Crystal record: LaIn2BiSe4 (P2/m)

The starting structure is a calculated one from the Alexandria database (agm004859493).

Structure relaxed by r2SCAN in the program VASP. Also run on that structure: the hybrid HSE06 (PySCF). Relaxed separately: PBEsol (VASP).

Computing times, on virtual CPUs of a shared Intel Xeon server
Method | k-points | One run
r2SCAN (VASP) | 4×6×3 | not given
PBEsol (VASP) | 4×6×3 | not given
LAK (VASP) | 4×6×3 | not given
HSE06 (PySCF) | 2×3×2 | 33 min on 1 CPU
PBE0 (PySCF) | 2×3×2 | 36 min on 1 CPU
One run is the wall time to compute the 8-atom cell from scratch, at fixed geometry with those k-points, plus any analysis of its bands, orbitals and charges, which differs between methods.

Spin-orbit coupling is left out of the properties listed below, though the crystal holds Bi. Optical values are for the mean permittivity over polarisations, from direct transitions, broadened by 0.1 eV or more, and lack excitons, local fields and phonons. They have a k-mesh of their own (6×10×4), which can leave them a few per cent off. For HSE06 they come from the transitions of r2SCAN, all moved by the difference between the direct gaps, which can jump by a few tenths of an eV where that gap changes its k-point or its bands. The onset of absorption is not the band gap. In tests on known crystals, it was typically 23% too low in PBEsol and 8% too low in r2SCAN, but 9% too high with the hybrid HSE06.

The crystal is monoclinic (P2/m). Its primitive cell in JSON:
{"lattice_angstrom": [[-2.3878, 7.0949, 0.0], [0.0, 0.0, 4.3275], [7.961, 0.0257, 0.0]], "species": ["Se", "Se", "Se", "Se", "In", "In", "La", "Bi"], "fractional": [[0.2617, 0.0, 0.7785], [0.7383, 0.0, 0.2215], [0.2422, 0.5, 0.22], [0.7578, 0.5, 0.78], [0.0, 0.5, 0.5], [0.5, 0.0, 0.5], [0.0, 0.0, 0.0], [0.5, 0.5, 0.0]]}

At 0 K, PBEsol finds no imaginary vibration at the zone centre.

Band gap (eV): r2SCAN gives 0.22, HSE06 gives 0.34, PBEsol gives 0.00
Formation energy (eV/atom): r2SCAN gives −0.979, PBEsol gives −0.821
Volume per atom (Å³): r2SCAN gives 30.59, PBEsol gives 29.12
Onset of strong absorption (10 per μm), in eV: r2SCAN gives 1.56, HSE06 gives 1.68

PBE0 typically makes a semiconductor's gap 0.5 eV too wide. The hybrid PBE0 in the program PySCF disagrees on the band gap, giving 1.01 eV. LAK in the program VASP disagrees on the band gap, giving 0.77 eV. WC in the program GPAW has no result, as it didn't converge within the allowed steps.